Relaxed structures: Ti2PtS4Se2

In Ti2PtS4Se2, every Ti atom was replaced by Nb or Sn. Each began in the structure of Ti2PtS4Se2, and the atoms and the lattice relaxed within its symmetry.

Ti2PtS4Se2 (P3m1), relaxed in LDA (VASP):
{"group": "P3m1", "cell": {"a": 3.453, "c": 16.111}, "sites": [["Pt", "1a", 0, 0, 0.0056], ["S", "1b", "1/3", "2/3", 0.0842], ["S", "1b", "1/3", "2/3", 0.7553], ["S", "1c", "2/3", "1/3", 0.2402], ["S", "1c", "2/3", "1/3", 0.5848], ["Se", "1b", "1/3", "2/3", 0.4204], ["Se", "1c", "2/3", "1/3", 0.917], ["Ti", "1a", 0, 0, 0.3228], ["Ti", "1a", 0, 0, 0.6697]]}

Ti2PtS4Se2 (P3m1), relaxed in r2SCAN+rVV10 (our DFT code):
{"group": "P3m1", "cell": {"a": 3.508, "c": 17.167}, "sites": [["Pt", "1a", 0, 0, 0.0054], ["S", "1b", "1/3", "2/3", 0.0793], ["S", "1b", "1/3", "2/3", 0.7494], ["S", "1c", "2/3", "1/3", 0.2459], ["S", "1c", "2/3", "1/3", 0.5899], ["Se", "1b", "1/3", "2/3", 0.4148], ["Se", "1c", "2/3", "1/3", 0.9233], ["Ti", "1a", 0, 0, 0.3226], ["Ti", "1a", 0, 0, 0.6694]]}

Nb2PtS4Se2 (P3m1), relaxed in rVV10 (our DFT code):
{"group": "P3m1", "cell": {"a": 3.531, "c": 17.468}, "sites": [["Nb", "1a", 0, 0, 0.3218], ["Nb", "1a", 0, 0, 0.6707], ["Pt", "1a", 0, 0, 0.0062], ["S", "1b", "1/3", "2/3", 0.081], ["S", "1b", "1/3", "2/3", 0.7565], ["S", "1c", "2/3", "1/3", 0.2375], ["S", "1c", "2/3", "1/3", 0.585], ["Se", "1b", "1/3", "2/3", 0.4191], ["Se", "1c", "2/3", "1/3", 0.9222]]}

Nb2PtS4Se2 (P3m1), relaxed in LDA (VASP):
{"group": "P3m1", "cell": {"a": 3.432, "c": 16.709}, "sites": [["Nb", "1a", 0, 0, 0.3206], ["Nb", "1a", 0, 0, 0.6711], ["Pt", "1a", 0, 0, 0.0077], ["S", "1b", "1/3", "2/3", 0.0841], ["S", "1b", "1/3", "2/3", 0.7609], ["S", "1c", "2/3", "1/3", 0.2319], ["S", "1c", "2/3", "1/3", 0.5813], ["Se", "1b", "1/3", "2/3", 0.4213], ["Se", "1c", "2/3", "1/3", 0.9211]]}

Nb2PtS4Se2 (P3m1), relaxed in r2SCAN+rVV10 (our DFT code):
{"group": "P3m1", "cell": {"a": 3.481, "c": 17.525}, "sites": [["Nb", "1a", 0, 0, 0.3222], ["Nb", "1a", 0, 0, 0.6705], ["Pt", "1a", 0, 0, 0.0061], ["S", "1b", "1/3", "2/3", 0.0793], ["S", "1b", "1/3", "2/3", 0.7551], ["S", "1c", "2/3", "1/3", 0.2389], ["S", "1c", "2/3", "1/3", 0.5858], ["Se", "1b", "1/3", "2/3", 0.4174], ["Se", "1c", "2/3", "1/3", 0.9247]]}

Nb2PtS4Se2 (P3m1), relaxed in HSE06+D3(BJ) (our DFT code):
{"group": "P3m1", "cell": {"a": 3.415, "c": 16.693}, "sites": [["Nb", "1a", 0, 0, 0.3219], ["Nb", "1a", 0, 0, 0.6708], ["Pt", "1a", 0, 0, 0.0064], ["S", "1b", "1/3", "2/3", 0.0833], ["S", "1b", "1/3", "2/3", 0.7601], ["S", "1c", "2/3", "1/3", 0.2337], ["S", "1c", "2/3", "1/3", 0.5815], ["Se", "1b", "1/3", "2/3", 0.4219], ["Se", "1c", "2/3", "1/3", 0.9204]]}

Sn2PtS4Se2 (P3m1), relaxed in r2SCAN+D3(BJ) (our DFT code):
{"group": "P3m1", "cell": {"a": 3.675, "c": 17.333}, "sites": [["Pt", "1a", 0, 0, 0.0057], ["S", "1b", "1/3", "2/3", 0.0739], ["S", "1b", "1/3", "2/3", 0.7591], ["S", "1c", "2/3", "1/3", 0.2345], ["S", "1c", "2/3", "1/3", 0.5908], ["Se", "1b", "1/3", "2/3", 0.4121], ["Se", "1c", "2/3", "1/3", 0.9305], ["Sn", "1a", 0, 0, 0.3187], ["Sn", "1a", 0, 0, 0.6748]]}

Sn2PtS4Se2 (P3m1), relaxed in rVV10 (our DFT code):
{"group": "P3m1", "cell": {"a": 3.768, "c": 16.857}, "sites": [["Pt", "1a", 0, 0, 0.0055], ["S", "1b", "1/3", "2/3", 0.0762], ["S", "1b", "1/3", "2/3", 0.7651], ["S", "1c", "2/3", "1/3", 0.2288], ["S", "1c", "2/3", "1/3", 0.5885], ["Se", "1b", "1/3", "2/3", 0.4153], ["Se", "1c", "2/3", "1/3", 0.9272], ["Sn", "1a", 0, 0, 0.3171], ["Sn", "1a", 0, 0, 0.6765]]}

Sn2PtS4Se2 (P3m1), relaxed in LDA (VASP):
{"group": "P3m1", "cell": {"a": 3.677, "c": 16.118}, "sites": [["Pt", "1a", 0, 0, 0.0066], ["S", "1b", "1/3", "2/3", 0.0777], ["S", "1b", "1/3", "2/3", 0.7704], ["S", "1c", "2/3", "1/3", 0.2225], ["S", "1c", "2/3", "1/3", 0.5887], ["Se", "1b", "1/3", "2/3", 0.414], ["Se", "1c", "2/3", "1/3", 0.9273], ["Sn", "1a", 0, 0, 0.3135], ["Sn", "1a", 0, 0, 0.6792]]}

Sn2PtS4Se2 (P3m1), relaxed in r2SCAN+rVV10 (our DFT code):
{"group": "P3m1", "cell": {"a": 3.677, "c": 17.38}, "sites": [["Pt", "1a", 0, 0, 0.0057], ["S", "1b", "1/3", "2/3", 0.0738], ["S", "1b", "1/3", "2/3", 0.7589], ["S", "1c", "2/3", "1/3", 0.2346], ["S", "1c", "2/3", "1/3", 0.5907], ["Se", "1b", "1/3", "2/3", 0.4121], ["Se", "1c", "2/3", "1/3", 0.9306], ["Sn", "1a", 0, 0, 0.3188], ["Sn", "1a", 0, 0, 0.6747]]}

Sn2PtS4Se2 (P3m1), relaxed in HSE06+D3(BJ) (our DFT code):
{"group": "P3m1", "cell": {"a": 3.643, "c": 16.521}, "sites": [["Pt", "1a", 0, 0, 0.0054], ["S", "1b", "1/3", "2/3", 0.076], ["S", "1b", "1/3", "2/3", 0.7639], ["S", "1c", "2/3", "1/3", 0.2299], ["S", "1c", "2/3", "1/3", 0.589], ["Se", "1b", "1/3", "2/3", 0.4147], ["Se", "1c", "2/3", "1/3", 0.9274], ["Sn", "1a", 0, 0, 0.3173], ["Sn", "1a", 0, 0, 0.6763]]}

Sn2PtS4Se2 (P3m1), held on the lattice of Ti2PtS4Se2, relaxed in r2SCAN+D3(BJ) (our DFT code):
{"group": "P3m1", "cell": {"a": 3.504, "c": 17.047}, "sites": [["Pt", "1a", 0, 0, 0.0064], ["S", "1b", "1/3", "2/3", 0.0798], ["S", "1b", "1/3", "2/3", 0.761], ["S", "1c", "2/3", "1/3", 0.2325], ["S", "1c", "2/3", "1/3", 0.5843], ["Se", "1b", "1/3", "2/3", 0.4184], ["Se", "1c", "2/3", "1/3", 0.9244], ["Sn", "1a", 0, 0, 0.3208], ["Sn", "1a", 0, 0, 0.6725]]}

Sn2PtS4Se2 (P3m1), held on the lattice of Ti2PtS4Se2, relaxed in rVV10 (our DFT code):
{"group": "P3m1", "cell": {"a": 3.557, "c": 17.028}, "sites": [["Pt", "1a", 0, 0, 0.0066], ["S", "1b", "1/3", "2/3", 0.0817], ["S", "1b", "1/3", "2/3", 0.7638], ["S", "1c", "2/3", "1/3", 0.2295], ["S", "1c", "2/3", "1/3", 0.5826], ["Se", "1b", "1/3", "2/3", 0.4205], ["Se", "1c", "2/3", "1/3", 0.9223], ["Sn", "1a", 0, 0, 0.32], ["Sn", "1a", 0, 0, 0.673]]}

Sn2PtS4Se2 (P3m1), held on the lattice of Ti2PtS4Se2, relaxed in LDA (VASP):
{"group": "P3m1", "cell": {"a": 3.453, "c": 16.11}, "sites": [["Pt", "1a", 0, 0, 0.0084], ["S", "1b", "1/3", "2/3", 0.0856], ["S", "1b", "1/3", "2/3", 0.7691], ["S", "1c", "2/3", "1/3", 0.223], ["S", "1c", "2/3", "1/3", 0.5789], ["Se", "1b", "1/3", "2/3", 0.4226], ["Se", "1c", "2/3", "1/3", 0.9207], ["Sn", "1a", 0, 0, 0.318], ["Sn", "1a", 0, 0, 0.6738]]}

Sn2PtS4Se2 (P3m1), held on the lattice of Ti2PtS4Se2, relaxed in r2SCAN+rVV10 (our DFT code):
{"group": "P3m1", "cell": {"a": 3.508, "c": 17.167}, "sites": [["Pt", "1a", 0, 0, 0.0063], ["S", "1b", "1/3", "2/3", 0.0794], ["S", "1b", "1/3", "2/3", 0.7604], ["S", "1c", "2/3", "1/3", 0.2331], ["S", "1c", "2/3", "1/3", 0.5845], ["Se", "1b", "1/3", "2/3", 0.418], ["Se", "1c", "2/3", "1/3", 0.9249], ["Sn", "1a", 0, 0, 0.321], ["Sn", "1a", 0, 0, 0.6723]]}

Sn2PtS4Se2 (P3m1), held on the lattice of Ti2PtS4Se2, relaxed in HSE06+D3(BJ) (our DFT code):
{"group": "P3m1", "cell": {"a": 3.46, "c": 16.391}, "sites": [["Pt", "1a", 0, 0, 0.0065], ["S", "1b", "1/3", "2/3", 0.0824], ["S", "1b", "1/3", "2/3", 0.7649], ["S", "1c", "2/3", "1/3", 0.2285], ["S", "1c", "2/3", "1/3", 0.582], ["Se", "1b", "1/3", "2/3", 0.421], ["Se", "1c", "2/3", "1/3", 0.9217], ["Sn", "1a", 0, 0, 0.3198], ["Sn", "1a", 0, 0, 0.6733]]}
